Relaxed structures: GaTe

In a sheet of GaTe, a fraction x of the Te atoms was replaced by Se. Every composition used one cell of 12 atoms with 6 of these sites, and the atoms and the in-plane lattice relaxed.

A sheet of Ga2TeSe, relaxed in PBE (GPAW):
12
Lattice="-11.7427 -0.0082 0 0.6797 -3.9291 0 0 0 18.3125" pbc="T T F"
Te -6.151 -1.064 6.347
Se -9.271 -3.627 7.309
Se -2.388 -2.436 7.437
Ga -6.857 -3.21 7.79
Ga -4.14 -0.716 8.083
Ga -10.23 -1.77 8.759
Ga -0.841 -2.169 9.407
Ga -6.867 -3.211 10.25
Ga -4.264 -0.738 10.543
Te -8.777 -1.518 11.059
Te -1.688 -0.292 11.144
Se -4.905 -2.872 11.747

A sheet of Ga6TeSe5, relaxed in PBE (GPAW):
12
Lattice="-11.5567 -0.0308 0 0.6613 -3.8226 0 0 0 18.2126" pbc="T T F"
Se -6.082 -1.052 6.494
Se -9.102 -3.543 7.264
Se -2.386 -2.381 7.304
Ga -6.698 -3.127 7.782
Ga -4.139 -0.716 8.004
Ga -10.073 -1.743 8.74
Ga -0.887 -2.122 9.323
Ga -6.718 -3.131 10.246
Ga -4.155 -0.719 10.456
Se -1.729 -0.299 10.86
Te -8.652 -1.497 11.059
Se -4.752 -2.791 11.743
